Relaxed structures: PbCdSeTe

One point defect at a time was put into PbCdSeTe: Te-on-Cd antisite; Te vacancy; Pb-on-Te antisite. The perfect cell has 28 atoms. Its lattice was held, and the atoms relaxed.

A neutral Te-on-Cd antisite in PbCdSeTe (R3m), 28-atom cell, relaxed in r2SCAN (VASP):
{"group": "R3", "cell": {"a": 11.454, "c": 21.202}, "sites": [["Cd", "9b", 0.0428, 0.2337, 0.6957], ["Cd", "9b", 0.1452, 0.7127, 0.0299], ["Pb", "3a", 0, 0, 0.5401], ["Pb", "9b", 0.0477, 0.2376, 0.2077], ["Pb", "9b", 0.1453, 0.7155, 0.5422], ["Se", "3a", 0, 0, 0.2928], ["Se", "9b", 0.051, 0.2522, 0.9584], ["Se", "9b", 0.1386, 0.711, 0.2924], ["Te", "3a", 0, 0, 0.0353], ["Te", "3a", 0, 0, 0.7771], ["Te", "9b", 0.0489, 0.2384, 0.4459], ["Te", "9b", 0.1389, 0.7191, 0.7793]]}

A neutral Te-on-Cd antisite in PbCdSeTe (R3m), 28-atom cell, relaxed in LDA (VASP):
{"group": "R3", "cell": {"a": 11.226, "c": 20.668}, "sites": [["Cd", "9b", 0.0424, 0.2337, 0.6955], ["Cd", "9b", 0.1438, 0.7117, 0.0301], ["Pb", "3a", 0, 0, 0.5405], ["Pb", "9b", 0.0491, 0.2372, 0.2078], ["Pb", "9b", 0.1471, 0.717, 0.542], ["Se", "3a", 0, 0, 0.2933], ["Se", "9b", 0.0505, 0.2492, 0.959], ["Se", "9b", 0.1383, 0.7099, 0.2929], ["Te", "3a", 0, 0, 0.0329], ["Te", "3a", 0, 0, 0.7768], ["Te", "9b", 0.0472, 0.238, 0.4453], ["Te", "9b", 0.1389, 0.7189, 0.7796]]}

A neutral Te vacancy in PbCdSeTe (R3m), 28-atom cell, relaxed in r2SCAN (VASP):
{"group": "R3", "cell": {"a": 11.454, "c": 21.202}, "sites": [["Cd", "3a", 0, 0, 0.1785], ["Cd", "9b", 0.0511, 0.2515, 0.8321], ["Cd", "9b", 0.1384, 0.7089, 0.1758], ["Pb", "3a", 0, 0, 0.6839], ["Pb", "9b", 0.0544, 0.239, 0.352], ["Pb", "9b", 0.1799, 0.7116, 0.6765], ["Se", "3a", 0, 0, 0.4377], ["Se", "9b", 0.0577, 0.2382, 0.1016], ["Se", "9b", 0.1536, 0.7187, 0.4436], ["Te", "9b", 0.0443, 0.2391, 0.589], ["Te", "9b", 0.1452, 0.7243, 0.9224]]}

A neutral Te vacancy in PbCdSeTe (R3m), 28-atom cell, relaxed in LDA (VASP):
{"group": "R3", "cell": {"a": 11.226, "c": 20.668}, "sites": [["Cd", "3a", 0, 0, 0.1772], ["Cd", "9b", 0.0469, 0.2476, 0.8326], ["Cd", "9b", 0.1386, 0.7111, 0.1752], ["Pb", "3a", 0, 0, 0.6839], ["Pb", "9b", 0.0547, 0.239, 0.3525], ["Pb", "9b", 0.1769, 0.7109, 0.6765], ["Se", "3a", 0, 0, 0.4381], ["Se", "9b", 0.0574, 0.2389, 0.1032], ["Se", "9b", 0.1475, 0.7119, 0.442], ["Te", "9b", 0.0472, 0.2407, 0.5882], ["Te", "9b", 0.1451, 0.7239, 0.9231]]}

A neutral Pb-on-Te antisite in PbCdSeTe (R3m), 28-atom cell, spin-polarized, relaxed in r2SCAN (VASP):
{"group": "R3", "cell": {"a": 11.454, "c": 21.202}, "sites": [["Cd", "3a", 0, 0, 0.173], ["Cd", "9b", 0.0454, 0.2446, 0.8367], ["Cd", "9b", 0.142, 0.7138, 0.173], ["Pb", "3a", 0, 0, 0.683], ["Pb", "3a", 0, 0, 0.9088], ["Pb", "9b", 0.0505, 0.2378, 0.3504], ["Pb", "9b", 0.1454, 0.7124, 0.6824], ["Se", "3a", 0, 0, 0.4395], ["Se", "9b", 0.0471, 0.2379, 0.1058], ["Se", "9b", 0.1312, 0.7068, 0.435], ["Te", "9b", 0.0481, 0.2363, 0.5914], ["Te", "9b", 0.142, 0.7128, 0.9239]]}

A neutral Pb-on-Te antisite in PbCdSeTe (R3m), 28-atom cell, spin-polarized, relaxed in LDA (VASP) (doubtful):
{"group": "R3", "cell": {"a": 11.226, "c": 20.668}, "sites": [["Cd", "3a", 0, 0, 0.1731], ["Cd", "9b", 0.0442, 0.2433, 0.8369], ["Cd", "9b", 0.1411, 0.7129, 0.1736], ["Pb", "3a", 0, 0, 0.684], ["Pb", "3a", 0, 0, 0.9098], ["Pb", "9b", 0.0508, 0.2377, 0.3513], ["Pb", "9b", 0.1476, 0.7122, 0.6818], ["Se", "3a", 0, 0, 0.4393], ["Se", "9b", 0.048, 0.2387, 0.1053], ["Se", "9b", 0.133, 0.7063, 0.4357], ["Te", "9b", 0.0468, 0.2358, 0.5903], ["Te", "9b", 0.1429, 0.7141, 0.923]]}
